Relaxed structures: GaAl2N3

One point defect at a time was put into GaAl2N3: Al vacancy (site 1 of 4); Al vacancy (site 2 of 4). The perfect cell has 48 atoms. Its lattice was held, and the atoms relaxed.

A neutral Al vacancy (site 1 of 4) in GaAl2N3 (P3m1), 48-atom cell, spin-polarized, relaxed in PBE (VASP):
{"group": "P3m1", "cell": {"a": 6.315, "c": 15.302}, "sites": [["Al", "1a", 0, 0, 0.0002], ["Al", "1a", 0, 0, 0.3391], ["Al", "1c", "2/3", "1/3", 0.4983], ["Al", "3d", 0.1674, 0.3348, 0.5003], ["Al", "3d", 0.5, 0, 0.3365], ["Al", "3d", 0.5002, 0.0003, 0.0013], ["Al", "3d", 0.5029, 0.0058, 0.6611], ["Ga", "1c", "2/3", "1/3", 0.1685], ["Ga", "1c", "2/3", "1/3", 0.832], ["Ga", "3d", 0.1661, 0.3321, 0.1683], ["Ga", "3d", 0.1673, 0.3346, 0.8312], ["N", "1a", 0, 0, 0.2133], ["N", "1a", 0, 0, 0.5238], ["N", "1a", 0, 0, 0.8747], ["N", "1c", "2/3", "1/3", 0.0393], ["N", "1c", "2/3", "1/3", 0.374], ["N", "1c", "2/3", "1/3", 0.7015], ["N", "3d", 0.0002, 0.5001, 0.2118], ["N", "3d", 0.1664, 0.3327, 0.0387], ["N", "3d", 0.1678, 0.3356, 0.3742], ["N", "3d", 0.1863, 0.3727, 0.7056], ["N", "3d", 0.5006, 0.0013, 0.8773], ["N", "3d", 0.5007, 0.0014, 0.5374]]}

A neutral Al vacancy (site 2 of 4) in GaAl2N3 (P3m1), 48-atom cell, spin-polarized, relaxed in PBE (VASP):
{"group": "P3m1", "cell": {"a": 6.315, "c": 15.302}, "sites": [["Al", "1a", 0, 0, 0.001], ["Al", "1a", 0, 0, 0.335], ["Al", "1a", 0, 0, 0.6644], ["Al", "3d", 0.0017, 0.5008, 0.3376], ["Al", "3d", 0.0017, 0.5008, 0.6642], ["Al", "3d", 0.1639, 0.3278, 0.4976], ["Al", "3d", 0.5004, 0.0009, 0.0005], ["Ga", "1c", "2/3", "1/3", 0.1689], ["Ga", "1c", "2/3", "1/3", 0.8306], ["Ga", "3d", 0.1664, 0.3328, 0.8321], ["Ga", "3d", 0.1667, 0.3334, 0.1675], ["N", "1a", 0, 0, 0.2106], ["N", "1a", 0, 0, 0.5388], ["N", "1a", 0, 0, 0.8769], ["N", "1c", "2/3", "1/3", 0.0388], ["N", "1c", "2/3", "1/3", 0.3614], ["N", "1c", "2/3", "1/3", 0.7003], ["N", "3d", 0.0013, 0.5006, 0.2114], ["N", "3d", 0.0389, 0.5195, 0.5419], ["N", "3d", 0.1658, 0.3316, 0.3737], ["N", "3d", 0.1659, 0.3318, 0.7037], ["N", "3d", 0.1668, 0.3336, 0.0381], ["N", "3d", 0.5004, 0.0007, 0.876]]}
